W3Te4S2 (P1)

W3Te4S2 was built from WS2 (R3m) by replacing 66.7% of the S by Te in an ordered pattern.

Method
r2SCAN+rVV10: meta-GGA DFT (our DFT code), gave the structure
HSE06: hybrid DFT (our DFT code), at the r2SCAN+rVV10 geometry
rVV10: plane-wave DFT (our DFT code), relaxed for itself

Computing times, on virtual CPUs of a shared AMD EPYC server
Method | k-points | One run
r2SCAN+rVV10 (our DFT code) | 6×6×4 | 3.4 min on 1 CPU
r2SCAN+rVV10 (VASP) | 6×6×4 | not given
rVV10 (our DFT code) | 6×6×4 | 2.1 min on 1 CPU
LAK (VASP) | 6×6×4 | not given
DD-r2SCANH (VASP) | 3×3×2 | not given
HSE06 (our DFT code) | 4×4×3 | 2.4 min on 2 CPUs
One run is the wall time to compute the 9-atom cell from scratch, at fixed geometry with those k-points, plus any analysis of its bands, orbitals and charges, which differs between methods. One run of DD-r2SCANH (VASP) leaves out the run for its permittivity. Semilocal runs correct the energies, forces and stresses of HSE06 (our DFT code) for a coarse k-mesh, and a single run's time leaves them out.

Spin-orbit coupling is left out of the properties listed below, though the crystal holds Te and W. The formation energy's elemental references include the S8 molecule. The HSE06 k-mesh is coarse, which can put its gap about 0.05 eV off.

Structure
The crystal is triclinic (P1). Its primitive cell in extended XYZ format, in Å:
9
Lattice="0.0006 5.8857 -0.1283 5.1146 -2.9425 -0.0139 -1.6001 -0.8335 -7.0348" pbc="T T T"
Te 0.149 0.184 -5.151
Te 3.529 0.188 -5.384
Te -0.015 3.884 -1.865
Te 3.367 -2.01 -1.97
S 1.835 3.126 -5.73
S 1.682 0.955 -1.518
W 0.001 0.122 -0.018
W 3.308 -0.059 -0.072
W 1.807 2.885 -0.094

Properties
Property | Method and value
Band gap (eV) | r2SCAN+rVV10 gives 0.98, HSE06 gives 1.33, rVV10 gives 0.74
Formation energy (eV/atom) | r2SCAN+rVV10 gives −0.363, rVV10 gives −0.262
Volume per atom (Å³) | r2SCAN+rVV10 gives 23.67, rVV10 gives 24.38
Bulk modulus (GPa) | rVV10 gives 42
Harmonic-mean hole mass (m_e) | r2SCAN+rVV10 gives 1.11, HSE06 gives 1.01, rVV10 gives 1.14

In r2SCAN+rVV10 the gap is indirect; the valence edge is mainly W d.

Stability
At 0 K, r2SCAN+rVV10 finds no imaginary vibration at the zone centre. Its r2SCAN+rVV10 energy of mixing from WS2 and WTe2 in the R3m structure is +20 meV/atom.